B2S3 (Cmc21)

This crystal was modelled from B2O3 (Cmc21) by replacing O by S.

Method
Our DFT code relaxed the cell in r2SCAN, with our DFT code's soft PAW datasets, plane waves to 500 eV, Gaussian smearing of 0.02 eV. That geometry also served for the hybrid HSE06 (VASP). A copy was also relaxed with PBEsol (our DFT code) and the machine-learned potential MACE-MPA-0.

Computing times, on virtual CPUs of a shared AMD EPYC server
Method | k-points | One run
r2SCAN (our DFT code) | 5×5×5 | 29 s on 1 CPU
PBEsol (our DFT code) | 5×5×5 | 18 s on 1 CPU
r2SCAN+D3(BJ) (our DFT code) | 5×5×5 | 16 s on 1 CPU
rMGGAC (VASP) | 5×5×5 | not given
r2SCANh (VASP) | 3×3×3 | not given
HSE06 (VASP) | 3×3×3 | not given
HSE06+BSE (VASP) | 6×6×6 | not given
MACE-MPA-0 | n/a | under 1 s on 1 CPU
One run is the wall time to compute the 10-atom cell from scratch, at fixed geometry with those k-points, plus any analysis of its bands, orbitals and charges, which differs between methods. The time of a method with +BSE in its name includes its semilocal bands and screening, but not the run whose gap it borrows.

The formation energy's elemental references include the S8 molecule.

Structure
data_B2S3
_symmetry_space_group_name_H-M 'Cmc21'
_symmetry_Int_Tables_number 36
_cell_length_a 9.583
_cell_length_b 5.671
_cell_length_c 5.288
_cell_angle_alpha 90
_cell_angle_beta 90
_cell_angle_gamma 90
loop_
_atom_site_label
_atom_site_fract_x
_atom_site_fract_y
_atom_site_fract_z
B1 0.1644 0.1607 0.4994
S1 0 0.6972 0.1122
S2 0.1763 0.1605 0.1245

B has 4 S at 1.87 to 1.99 Å.

Properties
Property | r2SCAN | HSE06 | PBEsol | MACE-MPA-0
Band gap (eV) | 2.44 | 3.13 | 1.82 | n/a
Formation energy (eV/atom) | −0.438 | n/a | −0.416 | −0.326
Volume per atom (Å³) | 14.37 | n/a | 13.91 | 14.70
Mean static permittivity | 7.9 | n/a | 8.6 | n/a
Bulk modulus (GPa) | n/a | n/a | 77 | 73
Harmonic-mean electron mass (m_e) | 0.521 | n/a | 0.501 | n/a
Harmonic-mean hole mass (m_e) | 0.48 | n/a | 0.45 | n/a
Long-wavelength refractive index | 2.59 | n/a | 2.75 | n/a
Shear modulus (GPa) | n/a | n/a | 70 | 47

In r2SCAN the gap is direct; the valence edge is mainly S p; the conduction edge is mainly B p and S p. Excitons were added by the Bethe-Salpeter equation (HSE06+BSE, in VASP), on r2SCAN bands moved rigidly to the gap of HSE06. The equation's k-mesh and limited bands can put its refractive index 5% off, or 10% near the absorption edge. HSE06's gap is often 1 to 3 eV too narrow in a wide-gap crystal, and about 1 eV in a thin film, which puts the excitons too low by as much, and an index up to 15% too high. In HSE06+BSE, the mean refractive index at 589 nm is 2.78. The cohesive energies that follow leave out zero-point motion and spin-orbit coupling. Auxiliary-field quantum Monte Carlo (AFQMC, in our DFT code with VASP) gives a cohesive energy of 4.69 ± 0.07 eV/atom at the r2SCAN geometry, while PBEsol gives 5.09, r2SCAN gives 4.65, Hartree-Fock gives 2.89 and the RPA on Hartree-Fock's orbitals gives 4.31.

Stability
At 0 K, r2SCAN finds no imaginary vibration at the zone centre.